Relaxed structures: SnSiO4

In SnSiO4, every Sn atom was replaced by Ge, Zr or Hf. Each began in the structure of SnSiO4, and the atoms and the lattice relaxed within its symmetry.

GeSiO4 (P2), relaxed in PBEsol (VASP):
{"group": "P2", "cell": {"a": 5.548, "b": 4.966, "c": 8.619, "beta": 90.07}, "sites": [["Ge", "1a", 0, 0.4636, 0], ["Ge", "2e", 0.347, 0.7703, 0.7662], ["O", "2e", 0.0949, 0.2592, 0.1522], ["O", "2e", 0.1061, 0.7595, 0.6361], ["O", "2e", 0.2186, 0.1437, 0.4364], ["O", "2e", 0.2464, 0.6648, 0.9483], ["O", "2e", 0.4141, 0.5762, 0.3044], ["O", "2e", 0.4518, 0.0979, 0.7909], ["Si", "1b", 0, 0.9541, 0.5], ["Si", "2e", 0.3195, 0.2696, 0.275]]}

ZrSiO4 (P2), relaxed in PBEsol (VASP):
{"group": "P2", "cell": {"a": 5.888, "b": 5.596, "c": 8.734, "beta": 100.92}, "sites": [["O", "2e", 0.0339, 0.3009, 0.1764], ["O", "2e", 0.124, 0.8145, 0.6484], ["O", "2e", 0.2066, 0.1492, 0.4583], ["O", "2e", 0.285, 0.6952, 0.9906], ["O", "2e", 0.4243, 0.0486, 0.225], ["O", "2e", 0.425, 0.4982, 0.312], ["Si", "1b", 0, 0.9762, 0.5], ["Si", "2e", 0.277, 0.2496, 0.2989], ["Zr", "1a", 0, 0.5162, 0], ["Zr", "2e", 0.4225, 0.7476, 0.7921]]}

HfSiO4 (P2), relaxed in PBEsol (VASP) (doubtful):
{"group": "P2", "cell": {"a": 5.848, "b": 5.574, "c": 8.66, "beta": 101.05}, "sites": [["Hf", "1a", 0, 0.5181, 0], ["Hf", "2e", 0.4228, 0.7475, 0.7937], ["O", "2e", 0.0354, 0.3038, 0.1756], ["O", "2e", 0.1242, 0.8125, 0.6503], ["O", "2e", 0.2086, 0.148, 0.4588], ["O", "2e", 0.2855, 0.6952, 0.9917], ["O", "2e", 0.4264, 0.048, 0.2235], ["O", "2e", 0.4303, 0.4989, 0.3126], ["Si", "1b", 0, 0.9743, 0.5], ["Si", "2e", 0.2803, 0.25, 0.2989]]}

GeSiO4 (P2), held on the lattice of SnSiO4, relaxed in PBEsol (VASP):
{"group": "P2", "cell": {"a": 5.745, "b": 5.27, "c": 8.399, "beta": 98.08}, "sites": [["Ge", "1a", 0, 0.5141, 0], ["Ge", "2e", 0.3601, 0.7484, 0.7759], ["O", "2e", 0.0845, 0.3151, 0.1621], ["O", "2e", 0.0997, 0.8147, 0.6494], ["O", "2e", 0.221, 0.1653, 0.449], ["O", "2e", 0.2553, 0.6791, 0.9606], ["O", "2e", 0.4646, 0.0196, 0.2093], ["O", "2e", 0.4928, 0.501, 0.307], ["Si", "1b", 0, 0.9993, 0.5], ["Si", "2e", 0.3242, 0.2499, 0.2836]]}
